Relaxed structures: Co2Cu

Films of Co2Cu with (110) faces were cut to different thicknesses. Each has the bulk's composition, and bare surfaces. Indices refer to the conventional cell of the ordered crystal (I4/mmm). On the cubic axes of the simpler crystal in which Co and Cu aren't told apart, (110) is of the type {100}. The in-plane lattice was held at the bulk's, and all atoms relaxed.

The (110) surface of Co2Cu (I4/mmm), 3.6 Å film, spin-polarized, relaxed in PBE (GPAW):
6
Lattice="3.5994 0 0 -1.7997 5.2542 0 0 0 14.7998" pbc="T T F"
Cu 1.8 0 6.467
Co 0 1.778 6.605
Co 1.8 3.476 6.605
Co 1.8 1.778 8.194
Co 0 3.476 8.194
Cu 0 0 8.332

The (110) surface of Co2Cu (I4/mmm), 5.4 Å film, spin-polarized, relaxed in PBE (GPAW):
9
Lattice="3.5994 0 0 -1.7997 5.2542 0 0 0 16.5996" pbc="T T F"
Cu 1.8 0 6.483
Co 0 1.865 6.552
Co 1.8 3.389 6.552
Cu 0 0 8.3
Co 1.8 1.798 8.3
Co 0 3.456 8.3
Co 0 1.865 10.048
Co 1.8 3.389 10.048
Cu 1.8 0 10.117

The (110) surface of Co2Cu (I4/mmm), 7.2 Å film, spin-polarized, relaxed in PBE (GPAW):
12
Lattice="3.5994 0 0 -1.7997 5.2542 0 0 0 18.3994" pbc="T T F"
Cu 1.8 0 6.488
Co 0 1.866 6.562
Co 1.8 3.388 6.562
Cu 0 0 8.277
Co 1.8 1.807 8.297
Co 0 3.448 8.297
Cu 1.8 0 10.123
Co 0 1.807 10.102
Co 1.8 3.448 10.102
Co 1.8 1.866 11.837
Co 0 3.388 11.837
Cu 0 0 11.911

The (110) surface of Co2Cu (I4/mmm), 9.0 Å film, spin-polarized, relaxed in PBE (GPAW):
15
Lattice="3.5994 0 0 -1.7997 5.2542 0 0 0 20.1992" pbc="T T F"
Cu 1.8 0 6.491
Co 0 1.865 6.557
Co 1.8 3.389 6.557
Cu 0 0 8.283
Co 1.8 1.807 8.293
Co 0 3.447 8.293
Cu 1.8 0 10.1
Co 0 1.821 10.1
Co 1.8 3.433 10.1
Cu 0 0 11.917
Co 1.8 1.807 11.906
Co 0 3.447 11.906
Co 0 1.865 13.642
Co 1.8 3.389 13.642
Cu 1.8 0 13.708
